Crystal record: Zr8NiPtAlGa (P4)

This crystal was modelled from Zr4NiGa (P4/mcc) by replacing 50% of the Ni by Cu in an ordered pattern, then replacing Cu by Pt, then making a 2 + 2 superlattice of Ga and Al (001) planes.

Our DFT code relaxed the cell in r2SCAN, with our DFT code's soft PAW datasets, plane waves to 500 eV, Gaussian smearing of 0.1 eV. A copy was also relaxed with the hybrid HSE06 (our DFT code) and PBEsol (our DFT code).

Computing times, on virtual CPUs of a shared Intel Xeon server
Method | k-points | One run
r2SCAN (our DFT code) | 5×5×3 | 3.4 min on 2 CPUs
r2SCAN (VASP) | 5×5×3 | not given
PBEsol (our DFT code) | 5×5×3 | 3.9 min on 1 CPU
r2SCAN (our DFT code, second run) | 5×5×3 | 2.1 min on 2 CPUs
HSE03 (our DFT code) | 5×5×3 | 3.1 min on 12 CPUs
HSE06 (our DFT code) | 5×5×3 | 5.3 min on 12 CPUs
One run is the wall time to compute the 24-atom cell from scratch, at fixed geometry with those k-points, plus any analysis of its bands, orbitals and charges, which differs between methods.

The properties listed below are for a state with no moment on Ni. HSE06 tends to make a metal's bands too wide and its moments too large, so a GGA is often nearer to measurement. The density of states is a broadened average over interpolated bands, and can be 20% or more from the value at the Fermi level itself. The k-mesh alone can make changes of about 3% in the density of states, so its trend here is hardly resolved.

Tetragonal, P4 (No. 75), with a = 6.707 Å, c = 10.696 Å
Pt 1a (0, 0, 0.1245), 1a (0, 0, 0.6259)
Ni 1a (0, 0, 0.3751), 1a (0, 0, 0.8748)
Al 1b (1/2, 1/2, 0.1252), 1b (1/2, 1/2, 0.3749)
Ga 1b (1/2, 1/2, 0.6235), 1b (1/2, 1/2, 0.8764)
Zr 4d (0.152, 0.336, 0.4983), 4d (0.152, 0.336, 0.9949), 4d (0.335, 0.151, 0.2539), 4d (0.339, 0.154, 0.7528)

At 0 K, the machine-learned potential SevenNet-l3i5 finds no imaginary vibration at the zone centre.

Property | r2SCAN | HSE06 | PBEsol
Formation energy (eV/atom) | −0.503 | −0.487 | −0.478
Volume per atom (Å³) | 20.05 | 19.98 | 19.42
Density of states within 0.4 eV of E_F (states/eV per atom) | 1.17 | 0.93 | 1.24

It has no band gap in r2SCAN, and the states at the Fermi level are mainly Zr d. It has none in HSE03 or HSE06 either.